Relaxed structures: KNbO3

In KNbO3, a fraction x of the K atoms was replaced by Na. Every composition used one cell of 20 atoms with 4 of these sites, and the atoms and the lattice relaxed.

K3NaNb4O12 (Im-3m), unstable to distortion according to a learned potential, relaxed in PBEsol (VASP):
{"group": "Im-3m", "cell": {"a": 7.95}, "sites": [["K", "6b", 0, 0, 0.5], ["Na", "2a", 0, 0, 0], ["Nb", "8c", 0.25, 0.25, 0.25], ["O", "24h", 0, 0.249, 0.249]]}

KNa3Nb4O12 (Im-3m), unstable to distortion according to a learned potential, relaxed in PBEsol (VASP):
{"group": "Im-3m", "cell": {"a": 7.906}, "sites": [["K", "2a", 0, 0, 0], ["Na", "6b", 0, 0, 0.5], ["Nb", "8c", 0.25, 0.25, 0.25], ["O", "24h", 0, 0.2511, 0.2511]]}

KNa3Nb4O12 (Im-3m), unstable to distortion according to a learned potential, relaxed in r2SCAN (VASP):
{"group": "Im-3m", "cell": {"a": 7.918}, "sites": [["K", "2a", 0, 0, 0], ["Na", "6b", 0, 0, 0.5], ["Nb", "8c", 0.25, 0.25, 0.25], ["O", "24h", 0, 0.2512, 0.2512]]}
